Relaxed structures: Sr3HfGeO7

In Sr3HfGeO7, every Sr atom was replaced by Ca or Ba. Each began in the structure of Sr3HfGeO7, and the atoms and the lattice relaxed within its symmetry.

Ca3HfGeO7 (I4mm), unstable to distortion according to a learned potential, relaxed in PBEsol (Quantum ESPRESSO):
{"group": "I4mm", "cell": {"a": 3.961, "c": 19.298}, "sites": [["Ca", "2a", 0, 0, 0.3106], ["Ca", "2a", 0, 0, 0.5112], ["Ca", "2a", 0, 0, 0.6812], ["Ge", "2a", 0, 0, 0.1022], ["Hf", "2a", 0, 0, 0.8999], ["O", "2a", 0, 0, 0.0079], ["O", "2a", 0, 0, 0.1962], ["O", "2a", 0, 0, 0.7937], ["O", "4b", 0, 0.5, 0.0986], ["O", "4b", 0, 0.5, 0.3999]]}

Ba3HfGeO7 (I4mm), unstable to distortion according to a learned potential, relaxed in PBEsol (Quantum ESPRESSO):
{"group": "I4mm", "cell": {"a": 4.095, "c": 21.054}, "sites": [["Ba", "2a", 0, 0, 0.3119], ["Ba", "2a", 0, 0, 0.5059], ["Ba", "2a", 0, 0, 0.6801], ["Ge", "2a", 0, 0, 0.096], ["Hf", "2a", 0, 0, 0.9055], ["O", "2a", 0, 0, 0.0075], ["O", "2a", 0, 0, 0.1841], ["O", "2a", 0, 0, 0.8077], ["O", "4b", 0, 0.5, 0.0949], ["O", "4b", 0, 0.5, 0.4057]]}

Ca3HfGeO7 (I4mm), held on the lattice of Sr3HfGeO7, relaxed in r2SCAN (VASP):
{"group": "I4mm", "cell": {"a": 4.006, "c": 20.232}, "sites": [["Ca", "2a", 0, 0, 0.3107], ["Ca", "2a", 0, 0, 0.515], ["Ca", "2a", 0, 0, 0.6833], ["Ge", "2a", 0, 0, 0.1005], ["Hf", "2a", 0, 0, 0.9007], ["O", "2a", 0, 0, 0.0079], ["O", "2a", 0, 0, 0.192], ["O", "2a", 0, 0, 0.7967], ["O", "4b", 0, 0.5, 0.0979], ["O", "4b", 0, 0.5, 0.3987]]}

Ca3HfGeO7 (I4mm), held on the lattice of Sr3HfGeO7, relaxed in PBEsol (Quantum ESPRESSO):
{"group": "I4mm", "cell": {"a": 4.007, "c": 20.085}, "sites": [["Ca", "2a", 0, 0, 0.3117], ["Ca", "2a", 0, 0, 0.5183], ["Ca", "2a", 0, 0, 0.685], ["Ge", "2a", 0, 0, 0.1013], ["Hf", "2a", 0, 0, 0.9003], ["O", "2a", 0, 0, 0.0078], ["O", "2a", 0, 0, 0.1931], ["O", "2a", 0, 0, 0.7952], ["O", "4b", 0, 0.5, 0.0978], ["O", "4b", 0, 0.5, 0.3959]]}
